Crystal record: Cd3Be3SSe5 (P3m1)

Cd3Be3SSe5 was derived from Cd3Zn3SSe5 (P3m1; itself made from CdSe by substitution) by replacing Zn by Be.

We optimised the atoms and lattice with plane-wave PBE, keeping the symmetry. We then ran the hybrid HSEsol on the result. For comparison we relaxed it with the machine-learned potential PET-OMAD-S.

Computing times, on virtual CPUs of a shared Intel Xeon (Granite Rapids) server
Method | k-points | One run
PBE | 7×7×1 | 82 s on 1 CPU
HSEsol | 4×4×1 | 5 min on 1 CPU
PET-OMAD-S | n/a | under 1 s on 1 CPU
One run is the wall time to compute the 12-atom cell from scratch, at fixed geometry with those k-points, plus any analysis of its bands, orbitals and charges, which differs between methods.

The formation energy's elemental references include the S8 molecule.

The crystal is trigonal (P3m1). Its primitive cell in fractional coordinates:
a, b, c = 3.949, 3.949, 20.074 Å; α, β, γ = 90°, 90°, 120°
S 0.3333 0.6667 0.4523
Be 0.3333 0.6667 0.3488
Be 0.3333 0.6667 0.6719
Be 0.6667 0.3333 0.8174
Se 0.6667 0.3333 0.3142
Se 0.3333 0.6667 0.1201
Se 0.6667 0.3333 0.6375
Se 0.6667 0.3333 0.9275
Se 0.3333 0.6667 0.7831
Cd 0.6667 0.3333 0.183
Cd 0.6667 0.3333 0.5059
Cd 0.3333 0.6667 0.9899

At 0 K, PBE finds no imaginary vibration at the zone centre.

Property | Method and value
Band gap (eV) | PBE gives 0.96, HSEsol gives 1.75
Formation energy (eV/atom) | PBE gives −0.612, PET-OMAD-S gives −0.607
Volume per atom (Å³) | PBE gives 22.59, PET-OMAD-S gives 21.69
Bulk modulus (GPa) | PBE gives 55, PET-OMAD-S gives 61
Harmonic-mean electron mass (m_e) | PBE gives 0.153
Harmonic-mean hole mass (m_e) | PBE gives 0.42

In PBE the gap is direct; the valence edge is mainly Se p.